Relaxed structures: GeSi9

In GeSi9, every Ge atom was replaced by C or Sn. Each began in the structure of GeSi9, and the atoms and the lattice relaxed within its symmetry.

SnSi9 (R3m), relaxed in PBEsol (VASP):
{"group": "R3m", "cell": {"a": 3.913, "c": 48.163}, "sites": [["Si", "3a", 0, 0, 0.0478], ["Si", "3a", 0, 0, 0.0968], ["Si", "3a", 0, 0, 0.2522], ["Si", "3a", 0, 0, 0.3012], ["Si", "3a", 0, 0, 0.4456], ["Si", "3a", 0, 0, 0.6501], ["Si", "3a", 0, 0, 0.699], ["Si", "3a", 0, 0, 0.8548], ["Si", "3a", 0, 0, 0.9033], ["Sn", "3a", 0, 0, 0.4993]]}

SnSi9 (R3m), held on the lattice of GeSi9, relaxed in PBEsol (VASP):
{"group": "R3m", "cell": {"a": 3.86, "c": 47.216}, "sites": [["Si", "3a", 0, 0, 0.0964], ["Si", "3a", 0, 0, 0.1451], ["Si", "3a", 0, 0, 0.3009], ["Si", "3a", 0, 0, 0.35], ["Si", "3a", 0, 0, 0.5546], ["Si", "3a", 0, 0, 0.6986], ["Si", "3a", 0, 0, 0.7477], ["Si", "3a", 0, 0, 0.9032], ["Si", "3a", 0, 0, 0.9523], ["Sn", "3a", 0, 0, 0.501]]}
